Relaxed structures: ZnInAlO4

In ZnInAlO4, one In atom in 4 was replaced by Ni or Cd. All runs used one cell of 28 atoms, in which the atoms and the lattice relaxed.

Ni substituting for In in ZnInAlO4 (Imma), 1 in 4, spin-polarized, relaxed in r2SCAN:
{"group": "P2/m", "cell": {"a": 6.011, "b": 5.823, "c": 8.531, "beta": 90.98}, "sites": [["Al", "4o", 0.2385, 0.2455, 0.2463], ["In", "1d", 0.5, 0, 0], ["In", "1f", 0, 0.5, 0.5], ["In", "1h", 0.5, 0.5, 0.5], ["Ni", "1a", 0, 0, 0], ["O", "2m", 0.025, 0, 0.2439], ["O", "2m", 0.4605, 0, 0.2476], ["O", "2n", 0.0315, 0.5, 0.2493], ["O", "2n", 0.4611, 0.5, 0.2404], ["O", "4o", 0.225, 0.2311, 0.0216], ["O", "4o", 0.25, 0.2495, 0.4713], ["Zn", "2m", 0.2505, 0, 0.628], ["Zn", "2n", 0.2451, 0.5, 0.8795]]}

Cd substituting for In in ZnInAlO4 (Imma), 1 in 4, spin-polarized, relaxed in r2SCAN:
{"group": "P2/m", "cell": {"a": 6.108, "b": 5.919, "c": 8.588, "beta": 90.14}, "sites": [["Al", "4o", 0.2517, 0.2502, 0.7502], ["Cd", "1a", 0, 0, 0], ["In", "1d", 0.5, 0, 0], ["In", "1f", 0, 0.5, 0.5], ["In", "1h", 0.5, 0.5, 0.5], ["O", "2m", 0.0391, 0, 0.7444], ["O", "2m", 0.4676, 0, 0.7488], ["O", "2n", 0.0348, 0.5, 0.7499], ["O", "2n", 0.4675, 0.5, 0.7486], ["O", "4o", 0.25, 0.2527, 0.5271], ["O", "4o", 0.2574, 0.2525, 0.9699], ["Zn", "2m", 0.2513, 0, 0.3771], ["Zn", "2n", 0.2476, 0.5, 0.1219]]}

Cd substituting for In in ZnInAlO4 (Imma), 1 in 4, spin-polarized, relaxed in PBEsol:
{"group": "P2/m", "cell": {"a": 6.098, "b": 5.921, "c": 8.599, "beta": 90.09}, "sites": [["Al", "4o", 0.2508, 0.2497, 0.7501], ["Cd", "1a", 0, 0, 0], ["In", "1d", 0.5, 0, 0], ["In", "1f", 0, 0.5, 0.5], ["In", "1h", 0.5, 0.5, 0.5], ["O", "2m", 0.0381, 0, 0.744], ["O", "2m", 0.4678, 0, 0.7488], ["O", "2n", 0.0339, 0.5, 0.7501], ["O", "2n", 0.4676, 0.5, 0.7492], ["O", "4o", 0.2502, 0.2518, 0.5267], ["O", "4o", 0.2563, 0.253, 0.9707], ["Zn", "2m", 0.2505, 0, 0.3762], ["Zn", "2n", 0.2478, 0.5, 0.1227]]}
